Crystal record: MgScIn6 (P4/mmm)

This crystal was derived from MgScGa6 (P4/mmm) by replacing Ga by In.

Method
The geometry is from r2SCAN (VASP, 450 eV cutoff) under symmetry constraints. Single-point runs followed with the hybrid HSE06 (VASP). Values from PBEsol (VASP) and the machine-learned potential PET-OMat-S follow a separate relaxation.

Computing times, on virtual CPUs of a shared Intel Xeon server
Method | k-points | One run
r2SCAN (VASP) | 6×6×8 | 3.7 min on 2 CPUs
PBEsol (VASP) | 6×6×8 | 3 min on 1 CPU
LAK (VASP) | 6×6×8 | 11 min on 2 CPUs
HSE06 (VASP) | 6×6×8 | 32 min on 16 CPUs
PET-OMat-S | n/a | under 1 s on 1 CPU
One run is the wall time to compute the 8-atom cell from scratch, at fixed geometry with those k-points, plus any analysis of its bands, orbitals and charges, which differs between methods. HSE06 (VASP) takes its exact exchange from every second k-point along each axis.

r2SCAN: This metal's shear constants change too much with the k-mesh or smearing to give. HSE06 tends to make a metal's bands too wide and its moments too large, so a GGA is often nearer to measurement. The density of states is a broadened average over interpolated bands, and can be 20% or more from the value at the Fermi level itself.

Structure
The crystal is tetragonal (P4/mmm). Its primitive cell in fractional coordinates:
a, b, c = 6.438, 6.438, 4.523 Å; α, β, γ = 90°, 90°, 90°
Mg 0.5 0.5 0
Sc 0 0 0
In 0 0.5 0
In 0.5 0 0
In 0.2502 0.2502 0.5
In 0.7498 0.7498 0.5
In 0.7498 0.2502 0.5
In 0.2502 0.7498 0.5

Properties
Formation energy (eV/atom): r2SCAN gives −0.207, PBEsol gives −0.189, PET-OMat-S gives −0.168
Volume per atom (Å³): r2SCAN gives 23.43, PBEsol gives 22.91, PET-OMat-S gives 24.22
Bulk modulus (GPa): r2SCAN gives 54, PBEsol gives 54, PET-OMat-S gives 49
Density of states at E_F (states/eV per atom): r2SCAN gives 0.54, HSE06 gives 0.46, PBEsol gives 0.58
Highest phonon at Γ (cm⁻¹): PBEsol gives 177, PET-OMat-S gives 162

It has no band gap in r2SCAN, and the states at the Fermi level are mainly In p and Sc d. It has none in HSE06 either.

Stability
At 0 K, PBEsol finds no imaginary vibration at the zone centre, though PET-OMat-S finds it unstable, with imaginary vibration in a supercell of 64 atoms (down to 63i cm⁻¹).